Relaxed structures: Sr2ScRuO6

In Sr2ScRuO6, every Sc atom was replaced by Y, La or Lu. Each began in the structure of Sr2ScRuO6, and the atoms and the lattice relaxed within its symmetry.

Sr2ScRuO6 (P4/mmm), unstable to distortion according to a learned potential, relaxed in PBEsol (VASP):
{"group": "P4/mmm", "cell": {"a": 3.966, "c": 7.994}, "sites": [["O", "2e", 0, 0.5, 0.5], ["O", "2f", 0, 0.5, 0], ["O", "2h", 0.5, 0.5, 0.2621], ["Ru", "1d", 0.5, 0.5, 0.5], ["Sc", "1c", 0.5, 0.5, 0], ["Sr", "2g", 0, 0, 0.2308]]}

Sr2YRuO6 (P4/mmm), spin-polarized, unstable to distortion according to a learned potential, relaxed in PBEsol (VASP):
{"group": "P4/mmm", "cell": {"a": 4.141, "c": 8.147}, "sites": [["O", "2e", 0, 0.5, 0.5], ["O", "2f", 0, 0.5, 0], ["O", "2h", 0.5, 0.5, 0.2716], ["Ru", "1d", 0.5, 0.5, 0.5], ["Sr", "2g", 0, 0, 0.2497], ["Y", "1c", 0.5, 0.5, 0]]}

Sr2LaRuO6 (P4/mmm), spin-polarized, unstable to distortion according to a learned potential, relaxed in PBEsol (VASP):
{"group": "P4/mmm", "cell": {"a": 4.234, "c": 8.547}, "sites": [["La", "1c", 0.5, 0.5, 0], ["O", "2e", 0, 0.5, 0.5], ["O", "2f", 0, 0.5, 0], ["O", "2h", 0.5, 0.5, 0.2802], ["Ru", "1d", 0.5, 0.5, 0.5], ["Sr", "2g", 0, 0, 0.2865]]}

Sr2LuRuO6 (P4/mmm), spin-polarized, not the ground state, unstable to distortion according to a learned potential, relaxed in PBEsol (VASP):
{"group": "P4/mmm", "cell": {"a": 4.091, "c": 8.068}, "sites": [["Lu", "1c", 0.5, 0.5, 0], ["O", "2e", 0, 0.5, 0.5], ["O", "2f", 0, 0.5, 0], ["O", "2h", 0.5, 0.5, 0.2676], ["Ru", "1d", 0.5, 0.5, 0.5], ["Sr", "2g", 0, 0, 0.2487]]}

Sr2LaRuO6 (P4/mmm), held on the lattice of Sr2ScRuO6, relaxed in r2SCAN (VASP):
{"group": "P4/mmm", "cell": {"a": 3.994, "c": 8.02}, "sites": [["La", "1c", 0.5, 0.5, 0], ["O", "2e", 0, 0.5, 0.5], ["O", "2f", 0, 0.5, 0], ["O", "2h", 0.5, 0.5, 0.2697], ["Ru", "1d", 0.5, 0.5, 0.5], ["Sr", "2g", 0, 0, 0.2779]]}

Sr2LaRuO6 (P4/mmm), held on the lattice of Sr2ScRuO6, relaxed in PBEsol (VASP):
{"group": "P4/mmm", "cell": {"a": 3.967, "c": 7.992}, "sites": [["La", "1c", 0.5, 0.5, 0], ["O", "2e", 0, 0.5, 0.5], ["O", "2f", 0, 0.5, 0], ["O", "2h", 0.5, 0.5, 0.2687], ["Ru", "1d", 0.5, 0.5, 0.5], ["Sr", "2g", 0, 0, 0.2787]]}
